Magnetic moments of ErFe10Ge2 (P4/nmm)

The starting structure is that of DyNi10Si2 (P4/nmm), with Dy replaced by Er, Ni replaced by Fe, and Si replaced by Ge.

Method
VASP relaxed the atoms and the lattice in PBE, with PBE PAW potentials (Fe_pv, Ge_d, Er_3), a 520 eV cutoff, Gaussian smearing of 0.1 eV and 3×3×6 k-points along the computed cell's own vectors. The spins are collinear and spin–orbit coupling is left out, so no moment has an orbital part. An atom's moment is the part within a sphere round it, so the atoms' moments needn't add up to the cell's. In a test, such moments on V to Ni lay typically 0.2 to 0.4 μB from measured ordered moments.

Computing times, on virtual CPUs of a shared server
Method | k-points | Work | Runs | Total CPU time
PBE (VASP) | 3×3×6 | 1 cell of 26 atoms, relaxed | 2 | 1.8 h
A total includes any relaxation, mostly from another method's geometry, and further runs for band edges, spin states, other properties or references, whose cells and meshes can differ.

The 4f electrons of Er are frozen in the core, as in Er³⁺, so no computed moment includes theirs. By Hund's rules the free ion has 9 μB, from spin and orbit together, and a crystal's field can lower that. The PBE formation energy is against the pure elements, each relaxed by the same method, and has no fitted corrections. In a test on known compounds, such values lay typically 0.05 eV per atom from measured enthalpies, and over 0.18 in one case of ten. It doesn't show whether the crystal is stable against other compounds.

Structure
The crystal is tetragonal, P4/nmm (No. 129, origin choice 1), with a = 8.358 Å, c = 4.861 Å. These and the sites are of the conventional cell, and the computed one has 26 atoms.

Element | Site | Position | Spin moment in PBE, without the 4f electrons of Er (μB)
Fe | 4d | 1/4, 1/4, 0 | 1.95
Fe | 8i | 0, 0.1391, 0.2369 | 2.44
Fe | 8i | 0.2826, 0, 0.2444 | 2.15
Ge | 4e | 1/4, 1/4, 1/2 | −0.12
Er | 2c | 0, 1/2, 0.2397 | −0.37

Results
Net spin moment of the 26-atom cell, without the 4f electrons of Er: PBE gives 42.68 μB
Formation energy: PBE gives −0.142 eV/atom
Volume: PBE gives 13.06 Å³ per atom

In PBE the state given has antiparallel spins that don't cancel, and no gap or one of under 0.1 eV. Its spins started with sizes of 3 μB on Fe. The crystal was relaxed from a start with parallel spins. No other order was tried, so the true one is left open. The relaxation kept the symmetry of the atoms and their starting spins. Any distortions of under 0.02 Å were then averaged out.